Crystal record: Pt3CuZn4 (Cmcm)

This crystal was modelled from Ir3CuZn4 (I4/mmm) by rearranging the Cu and Ir atoms into a pattern of space group Cmcm, then replacing Ir by Pt.

Method
Structure relaxed by r2SCAN in the program VASP. Relaxed separately: PBEsol (VASP) and the machine-learned potential PET-OMat-S.

Computing times, on virtual CPUs of a shared AMD EPYC server
Method | k-points | One run
r2SCAN (VASP) | 6×6×6 | not given
r2SCAN (GPAW) | 6×6×6 | 17 min on 8 CPUs
PBEsol (VASP) | 6×6×6 | not given
PET-OMat-S | n/a | under 1 s on 1 CPU
One run is the wall time to compute the 16-atom cell from scratch, at fixed geometry with those k-points, plus any analysis of its bands, orbitals and charges, which differs between methods.

The cell's proportions changed by 29% as it relaxed. The density of states is a broadened average over interpolated bands, and can be 20% or more from the value at the Fermi level itself.

Properties
Property | Method and value
Formation energy (eV/atom) | r2SCAN gives −0.506, PBEsol gives −0.458, PET-OMat-S gives −0.463
Volume per atom (Å³) | r2SCAN gives 13.90, PBEsol gives 13.68, PET-OMat-S gives 14.31
Bulk modulus (GPa) | PET-OMat-S gives 156
Density of states within 0.4 eV of E_F (states/eV per atom) | r2SCAN gives 0.25, PBEsol gives 0.26

It has no band gap in r2SCAN.

Stability
At 0 K, PET-OMat-S finds no imaginary vibration in a supercell of 64 atoms.

Structure
The crystal is orthorhombic, Cmcm (No. 63), with a = 5.601 Å, b = 14.179 Å, c = 5.600 Å. Its sites are Cu 4c (0, 0.1229, 1/4); Pt 4c (0, 0.3730, 1/4), 4c (0, 0.6263, 1/4), 4c (0, 0.1232, 3/4); Zn 8e (0.251, 0, 0), 8d (1/4, 1/4, 0).